Relaxed structures: KMgF3

Shear strain was applied to KMgF3 between [001] and [110]. The strain is the decrease of the right angle between them, in hundredths of a radian. Only the atoms relaxed in the strained cells.

KMgF3 (Pm-3m), relaxed in r2SCAN (VASP):
{"group": "Pm-3m", "cell": {"a": 3.971}, "sites": [["F", "3c", 0, 0.5, 0.5], ["K", "1a", 0, 0, 0], ["Mg", "1b", 0.5, 0.5, 0.5]]}

KMgF3 (Pm-3m), relaxed in LDA (GPAW):
{"group": "Pm-3m", "cell": {"a": 3.908}, "sites": [["F", "3c", 0, 0.5, 0.5], ["K", "1a", 0, 0, 0], ["Mg", "1b", 0.5, 0.5, 0.5]]}

KMgF3 (Pm-3m), relaxed in OFR2 (VASP):
{"group": "Pm-3m", "cell": {"a": 3.963}, "sites": [["F", "3c", 0, 0.5, 0.5], ["K", "1a", 0, 0, 0], ["Mg", "1b", 0.5, 0.5, 0.5]]}

KMgF3 (Pm-3m), relaxed in HSEsol (VASP):
{"group": "Pm-3m", "cell": {"a": 3.957}, "sites": [["F", "3c", 0, 0.5, 0.5], ["K", "1a", 0, 0, 0], ["Mg", "1b", 0.5, 0.5, 0.5]]}

KMgF3 (Pm-3m), relaxed in HSE06 (VASP):
{"group": "Pm-3m", "cell": {"a": 4.002}, "sites": [["F", "3c", 0, 0.5, 0.5], ["K", "1a", 0, 0, 0], ["Mg", "1b", 0.5, 0.5, 0.5]]}

KMgF3 (Pm-3m), +1.12% shear strain between [001] and [110], relaxed in r2SCAN (VASP):
{"group": "C2/m", "cell": {"a": 5.615, "b": 5.615, "c": 3.971, "beta": 90.64}, "sites": [["F", "2b", 0, 0.5, 0], ["F", "4f", 0.25, 0.25, 0.5], ["K", "2a", 0, 0, 0], ["Mg", "2d", 0, 0.5, 0.5]]}

KMgF3 (Pm-3m), +1.12% shear strain between [001] and [110], relaxed in PBEsol (VASP):
{"group": "C2/m", "cell": {"a": 5.635, "b": 5.635, "c": 3.985, "beta": 90.64}, "sites": [["F", "2b", 0, 0.5, 0], ["F", "4f", 0.25, 0.25, 0.5], ["K", "2a", 0, 0, 0], ["Mg", "2d", 0, 0.5, 0.5]]}

KMgF3 (Pm-3m), +1.12% shear strain between [001] and [110], relaxed in LDA (GPAW):
{"group": "C2/m", "cell": {"a": 5.527, "b": 5.527, "c": 3.908, "beta": 90.64}, "sites": [["F", "2b", 0, 0.5, 0], ["F", "4f", 0.25, 0.25, 0.5], ["K", "2a", 0, 0, 0], ["Mg", "2d", 0, 0.5, 0.5]]}

KMgF3 (Pm-3m), +1.12% shear strain between [001] and [110], relaxed in OFR2 (VASP):
{"group": "C2/m", "cell": {"a": 5.604, "b": 5.604, "c": 3.963, "beta": 90.64}, "sites": [["F", "2b", 0, 0.5, 0], ["F", "4f", 0.25, 0.25, 0.5], ["K", "2a", 0, 0, 0], ["Mg", "2d", 0, 0.5, 0.5]]}

KMgF3 (Pm-3m), +1.12% shear strain between [001] and [110], relaxed in HSEsol (VASP):
{"group": "C2/m", "cell": {"a": 5.596, "b": 5.596, "c": 3.957, "beta": 90.64}, "sites": [["F", "2b", 0, 0.5, 0], ["F", "4f", 0.25, 0.25, 0.5], ["K", "2a", 0, 0, 0], ["Mg", "2d", 0, 0.5, 0.5]]}

KMgF3 (Pm-3m), +1.12% shear strain between [001] and [110], relaxed in HSE06 (VASP):
{"group": "C2/m", "cell": {"a": 5.66, "b": 5.66, "c": 4.003, "beta": 90.64}, "sites": [["F", "2b", 0, 0.5, 0], ["F", "4f", 0.25, 0.25, 0.5], ["K", "2a", 0, 0, 0], ["Mg", "2d", 0, 0.5, 0.5]]}

KMgF3 (Pm-3m), +2.25% shear strain between [001] and [110], relaxed in r2SCAN (VASP):
{"group": "C2/m", "cell": {"a": 5.616, "b": 5.615, "c": 3.971, "beta": 91.29}, "sites": [["F", "2b", 0, 0.5, 0], ["F", "4f", 0.25, 0.25, 0.5], ["K", "2a", 0, 0, 0], ["Mg", "2d", 0, 0.5, 0.5]]}

KMgF3 (Pm-3m), +2.25% shear strain between [001] and [110], relaxed in PBEsol (VASP):
{"group": "C2/m", "cell": {"a": 5.635, "b": 5.635, "c": 3.985, "beta": 91.29}, "sites": [["F", "2b", 0, 0.5, 0], ["F", "4f", 0.25, 0.25, 0.5], ["K", "2a", 0, 0, 0], ["Mg", "2d", 0, 0.5, 0.5]]}

KMgF3 (Pm-3m), +2.25% shear strain between [001] and [110], relaxed in LDA (GPAW):
{"group": "C2/m", "cell": {"a": 5.527, "b": 5.527, "c": 3.908, "beta": 91.29}, "sites": [["F", "2b", 0, 0.5, 0], ["F", "4f", 0.25, 0.25, 0.5], ["K", "2a", 0, 0, 0], ["Mg", "2d", 0, 0.5, 0.5]]}

KMgF3 (Pm-3m), +2.25% shear strain between [001] and [110], relaxed in OFR2 (VASP):
{"group": "C2/m", "cell": {"a": 5.604, "b": 5.604, "c": 3.963, "beta": 91.29}, "sites": [["F", "2b", 0, 0.5, 0], ["F", "4f", 0.25, 0.25, 0.5], ["K", "2a", 0, 0, 0], ["Mg", "2d", 0, 0.5, 0.5]]}

KMgF3 (Pm-3m), +2.25% shear strain between [001] and [110], relaxed in HSEsol (VASP):
{"group": "C2/m", "cell": {"a": 5.596, "b": 5.596, "c": 3.957, "beta": 91.29}, "sites": [["F", "2b", 0, 0.5, 0], ["F", "4f", 0.25, 0.25, 0.5], ["K", "2a", 0, 0, 0], ["Mg", "2d", 0, 0.5, 0.5]]}

KMgF3 (Pm-3m), +2.25% shear strain between [001] and [110], relaxed in HSE06 (VASP):
{"group": "C2/m", "cell": {"a": 5.661, "b": 5.66, "c": 4.003, "beta": 91.29}, "sites": [["F", "2b", 0, 0.5, 0], ["F", "4f", 0.25, 0.25, 0.5], ["K", "2a", 0, 0, 0], ["Mg", "2d", 0, 0.5, 0.5]]}

KMgF3 (Pm-3m), +3.38% shear strain between [001] and [110], relaxed in r2SCAN (VASP):
{"group": "C2/m", "cell": {"a": 5.616, "b": 5.615, "c": 3.971, "beta": 91.94}, "sites": [["F", "2b", 0, 0.5, 0], ["F", "4f", 0.25, 0.25, 0.5], ["K", "2a", 0, 0, 0], ["Mg", "2d", 0, 0.5, 0.5]]}

KMgF3 (Pm-3m), +3.38% shear strain between [001] and [110], relaxed in PBEsol (VASP):
{"group": "C2/m", "cell": {"a": 5.636, "b": 5.635, "c": 3.985, "beta": 91.94}, "sites": [["F", "2b", 0, 0.5, 0], ["F", "4f", 0.25, 0.25, 0.5], ["K", "2a", 0, 0, 0], ["Mg", "2d", 0, 0.5, 0.5]]}

KMgF3 (Pm-3m), +3.38% shear strain between [001] and [110], relaxed in LDA (GPAW):
{"group": "C2/m", "cell": {"a": 5.528, "b": 5.527, "c": 3.909, "beta": 91.94}, "sites": [["F", "2b", 0, 0.5, 0], ["F", "4f", 0.25, 0.25, 0.5], ["K", "2a", 0, 0, 0], ["Mg", "2d", 0, 0.5, 0.5]]}

KMgF3 (Pm-3m), +3.38% shear strain between [001] and [110], relaxed in OFR2 (VASP):
{"group": "C2/m", "cell": {"a": 5.605, "b": 5.604, "c": 3.963, "beta": 91.94}, "sites": [["F", "2b", 0, 0.5, 0], ["F", "4f", 0.25, 0.25, 0.5], ["K", "2a", 0, 0, 0], ["Mg", "2d", 0, 0.5, 0.5]]}

KMgF3 (Pm-3m), +3.38% shear strain between [001] and [110], relaxed in HSEsol (VASP):
{"group": "C2/m", "cell": {"a": 5.597, "b": 5.596, "c": 3.958, "beta": 91.94}, "sites": [["F", "2b", 0, 0.5, 0], ["F", "4f", 0.25, 0.25, 0.5], ["K", "2a", 0, 0, 0], ["Mg", "2d", 0, 0.5, 0.5]]}

KMgF3 (Pm-3m), +3.38% shear strain between [001] and [110], relaxed in HSE06 (VASP):
{"group": "C2/m", "cell": {"a": 5.661, "b": 5.66, "c": 4.003, "beta": 91.94}, "sites": [["F", "2b", 0, 0.5, 0], ["F", "4f", 0.25, 0.25, 0.5], ["K", "2a", 0, 0, 0], ["Mg", "2d", 0, 0.5, 0.5]]}
